Relaxed structures: TaCo3

In TaCo3, one Co atom in 24 was replaced by Si or Ag. All runs used one cell of 32 atoms, in which the atoms and the lattice relaxed.

TaCo3 (Pm-3m), relaxed in BEEF-vdW (VASP):
{"group": "Pm-3m", "cell": {"a": 3.643}, "sites": [["Co", "3c", 0, 0.5, 0.5], ["Ta", "1a", 0, 0, 0]]}

Si substituting for Co in TaCo3 (Pm-3m), 1 in 24, relaxed in r2SCAN (our DFT code):
{"group": "P4/mmm", "cell": {"a": 7.258, "c": 7.125}, "sites": [["Co", "1b", 0, 0, 0.5], ["Co", "1c", 0.5, 0.5, 0], ["Co", "1d", 0.5, 0.5, 0.5], ["Co", "2e", 0, 0.5, 0.5], ["Co", "2f", 0, 0.5, 0], ["Co", "8s", 0, 0.2495, 0.2451], ["Co", "8t", 0.2498, 0.5, 0.2524], ["Si", "1a", 0, 0, 0], ["Ta", "4j", 0.2587, 0.2587, 0], ["Ta", "4k", 0.2488, 0.2488, 0.5]]}

Si substituting for Co in TaCo3 (Pm-3m), 1 in 24, relaxed in PBEsol (our DFT code):
{"group": "P4/mmm", "cell": {"a": 7.236, "c": 7.107}, "sites": [["Co", "1b", 0, 0, 0.5], ["Co", "1c", 0.5, 0.5, 0], ["Co", "1d", 0.5, 0.5, 0.5], ["Co", "2e", 0, 0.5, 0.5], ["Co", "2f", 0, 0.5, 0], ["Co", "8s", 0, 0.2496, 0.2451], ["Co", "8t", 0.2497, 0.5, 0.2524], ["Si", "1a", 0, 0, 0], ["Ta", "4j", 0.2588, 0.2588, 0], ["Ta", "4k", 0.2487, 0.2487, 0.5]]}

Si substituting for Co in TaCo3 (Pm-3m), 1 in 24, relaxed in BEEF-vdW (VASP):
{"group": "P4/mmm", "cell": {"a": 7.343, "c": 7.208}, "sites": [["Co", "1b", 0, 0, 0.5], ["Co", "1c", 0.5, 0.5, 0], ["Co", "1d", 0.5, 0.5, 0.5], ["Co", "2e", 0, 0.5, 0.5], ["Co", "2f", 0, 0.5, 0], ["Co", "8s", 0, 0.2491, 0.2446], ["Co", "8t", 0.2496, 0.5, 0.2524], ["Si", "1a", 0, 0, 0], ["Ta", "4j", 0.2587, 0.2587, 0], ["Ta", "4k", 0.2487, 0.2487, 0.5]]}

Ag substituting for Co in TaCo3 (Pm-3m), 1 in 24, relaxed in r2SCAN (our DFT code):
{"group": "P4/mmm", "cell": {"a": 7.28, "c": 7.172}, "sites": [["Ag", "1a", 0, 0, 0], ["Co", "1b", 0, 0, 0.5], ["Co", "1c", 0.5, 0.5, 0], ["Co", "1d", 0.5, 0.5, 0.5], ["Co", "2e", 0, 0.5, 0.5], ["Co", "2f", 0, 0.5, 0], ["Co", "8s", 0, 0.2552, 0.2531], ["Co", "8t", 0.2512, 0.5, 0.2521], ["Ta", "4j", 0.2598, 0.2598, 0], ["Ta", "4k", 0.2493, 0.2493, 0.5]]}

Ag substituting for Co in TaCo3 (Pm-3m), 1 in 24, relaxed in PBEsol (our DFT code):
{"group": "P4/mmm", "cell": {"a": 7.253, "c": 7.155}, "sites": [["Ag", "1a", 0, 0, 0], ["Co", "1b", 0, 0, 0.5], ["Co", "1c", 0.5, 0.5, 0], ["Co", "1d", 0.5, 0.5, 0.5], ["Co", "2e", 0, 0.5, 0.5], ["Co", "2f", 0, 0.5, 0], ["Co", "8s", 0, 0.2553, 0.2529], ["Co", "8t", 0.2511, 0.5, 0.2519], ["Ta", "4j", 0.2596, 0.2596, 0], ["Ta", "4k", 0.2493, 0.2493, 0.5]]}

Ag substituting for Co in TaCo3 (Pm-3m), 1 in 24, relaxed in BEEF-vdW (VASP):
{"group": "P4/mmm", "cell": {"a": 7.368, "c": 7.258}, "sites": [["Ag", "1a", 0, 0, 0], ["Co", "1b", 0, 0, 0.5], ["Co", "1c", 0.5, 0.5, 0], ["Co", "1d", 0.5, 0.5, 0.5], ["Co", "2e", 0, 0.5, 0.5], ["Co", "2f", 0, 0.5, 0], ["Co", "8s", 0, 0.2555, 0.253], ["Co", "8t", 0.2512, 0.5, 0.2521], ["Ta", "4j", 0.26, 0.26, 0], ["Ta", "4k", 0.2493, 0.2493, 0.5]]}
